Relaxed structures: Mg2CdZn5O8

Biaxial strain was applied to Mg2CdZn5O8 in the (0001) plane. Positive strain is tensile. Indices refer to the conventional cell of the ordered crystal (R3m). The atoms and the rest of the lattice relaxed, so that the only stress is the imposed one.

Mg2CdZn5O8 (R3m), -0.75% biaxial strain in the (0001) plane, relaxed in PBE (Quantum ESPRESSO):
{"group": "R3m", "cell": {"a": 3.272, "c": 65.679}, "sites": [["Cd", "3a", 0, 0, 0.3761], ["Mg", "3a", 0, 0, 0.2488], ["Mg", "3a", 0, 0, 0.6226], ["O", "3a", 0, 0, 0.0266], ["O", "3a", 0, 0, 0.1579], ["O", "3a", 0, 0, 0.279], ["O", "3a", 0, 0, 0.41], ["O", "3a", 0, 0, 0.5318], ["O", "3a", 0, 0, 0.6528], ["O", "3a", 0, 0, 0.7839], ["O", "3a", 0, 0, 0.9058], ["Zn", "3a", 0, 0, 0.1275], ["Zn", "3a", 0, 0, 0.5015], ["Zn", "3a", 0, 0, 0.7535], ["Zn", "3a", 0, 0, 0.8755], ["Zn", "3a", 0, 0, 0.9967]]}

Mg2CdZn5O8 (R3m), +0.75% biaxial strain in the (0001) plane, relaxed in PBE (Quantum ESPRESSO):
{"group": "R3m", "cell": {"a": 3.322, "c": 64.961}, "sites": [["Cd", "3a", 0, 0, 0.6242], ["Mg", "3a", 0, 0, 0.3775], ["Mg", "3a", 0, 0, 0.7515], ["O", "3a", 0, 0, 0.094], ["O", "3a", 0, 0, 0.2158], ["O", "3a", 0, 0, 0.3469], ["O", "3a", 0, 0, 0.468], ["O", "3a", 0, 0, 0.5898], ["O", "3a", 0, 0, 0.7208], ["O", "3a", 0, 0, 0.8419], ["O", "3a", 0, 0, 0.9731], ["Zn", "3a", 0, 0, 0.0035], ["Zn", "3a", 0, 0, 0.1248], ["Zn", "3a", 0, 0, 0.2467], ["Zn", "3a", 0, 0, 0.4988], ["Zn", "3a", 0, 0, 0.8727]]}

Mg2CdZn5O8 (R3m), +1.5% biaxial strain in the (0001) plane, relaxed in PBE (Quantum ESPRESSO):
{"group": "R3m", "cell": {"a": 3.346, "c": 64.601}, "sites": [["Cd", "3a", 0, 0, 0.6243], ["Mg", "3a", 0, 0, 0.3776], ["Mg", "3a", 0, 0, 0.7516], ["O", "3a", 0, 0, 0.094], ["O", "3a", 0, 0, 0.2157], ["O", "3a", 0, 0, 0.3468], ["O", "3a", 0, 0, 0.468], ["O", "3a", 0, 0, 0.5896], ["O", "3a", 0, 0, 0.7207], ["O", "3a", 0, 0, 0.8418], ["O", "3a", 0, 0, 0.973], ["Zn", "3a", 0, 0, 0.0035], ["Zn", "3a", 0, 0, 0.1249], ["Zn", "3a", 0, 0, 0.2467], ["Zn", "3a", 0, 0, 0.4989], ["Zn", "3a", 0, 0, 0.8728]]}

Mg2CdZn5O8 (R3m), +1.5% biaxial strain in the (0001) plane, other dimensions held, relaxed in PBE (Quantum ESPRESSO):
{"group": "R3m", "cell": {"a": 3.346, "c": 65.313}, "sites": [["Cd", "3a", 0, 0, 0.6243], ["Mg", "3a", 0, 0, 0.3775], ["Mg", "3a", 0, 0, 0.7515], ["O", "3a", 0, 0, 0.0941], ["O", "3a", 0, 0, 0.2159], ["O", "3a", 0, 0, 0.3469], ["O", "3a", 0, 0, 0.468], ["O", "3a", 0, 0, 0.5898], ["O", "3a", 0, 0, 0.7208], ["O", "3a", 0, 0, 0.8419], ["O", "3a", 0, 0, 0.973], ["Zn", "3a", 0, 0, 0.0034], ["Zn", "3a", 0, 0, 0.1248], ["Zn", "3a", 0, 0, 0.2467], ["Zn", "3a", 0, 0, 0.4988], ["Zn", "3a", 0, 0, 0.8727]]}
